Crystal record: La2Y2GePTe2 (P2/m)

La2Y2GePTe2 was built from La4GePTe2 (P2/m) by replacing 50% of the La by Y in an ordered pattern.

Method
The DFT code relaxed the cell in r2SCAN, with the DFT code's soft PAW datasets, plane waves to 500 eV, Gaussian smearing of 0.1 eV. A copy was also relaxed with the hybrid HSE06, PBEsol and the machine-learned potential PET-OMat-S.

Computing times, on virtual CPUs of a shared Intel Xeon server
Method | k-points | One run
r2SCAN | 5×8×5 | 3 min on 1 CPU
PBEsol | 5×8×5 | 94 s on 1 CPU
r2SCAN+D3(BJ)+SOC | 5×8×5 | 2.4 min on 4 CPUs
HSE06 | 4×7×4 | 2.2 min on 4 CPUs
PET-OMat-S | n/a | under 1 s on 1 CPU
One run is the wall time to compute the 8-atom cell from scratch, at fixed geometry with those k-points, plus any analysis of its bands, orbitals and charges, which differs between methods.

The formation energy's elemental references include orthorhombic P. HSE06 tends to make a metal's bands too wide and its moments too large, so a GGA is often nearer to measurement. The density of states is a broadened average over interpolated bands, and can be 20% or more from the value at the Fermi level itself.

Properties
Property | r2SCAN | HSE06 | PBEsol | PET-OMat-S
Formation energy (eV/atom) | −1.650 | −1.634 | −1.435 | −1.433
Volume per atom (Å³) | 29.48 | 29.16 | 28.17 | 29.36
Bulk modulus (GPa) | n/a | 65 | n/a | 60
Density of states within 0.4 eV of E_F (states/eV per atom) | 0.30 | 0.26 | 0.31 | n/a
Shear modulus (GPa) | n/a | 41 | n/a | 35
Debye temperature from elasticity (K) | n/a | 284 | n/a | 265

It has no band gap in r2SCAN, and the states at the Fermi level are mainly La d and Y d. It has none in HSE06 either.

Stability
At 0 K, r2SCAN finds no imaginary vibration at the zone centre. Its r2SCAN energy of mixing from La4GePTe2 and Y4GePTe2 in the P2/m structure is +27 meV/atom.

Structure
data_La2Y2GePTe2
_symmetry_space_group_name_H-M 'P2/m'
_symmetry_Int_Tables_number 10
_cell_length_a 7.489
_cell_length_b 4.322
_cell_length_c 7.712
_cell_angle_alpha 90
_cell_angle_beta 109.11
_cell_angle_gamma 90
loop_
_atom_site_label
_atom_site_fract_x
_atom_site_fract_y
_atom_site_fract_z
P1 0.5 0.5 0
Ge1 0 0 0
Te1 0 0.5 0.5
Te2 0.5 0 0.5
La1 0.7387 0 0.2218
Y1 0.2375 0.5 0.214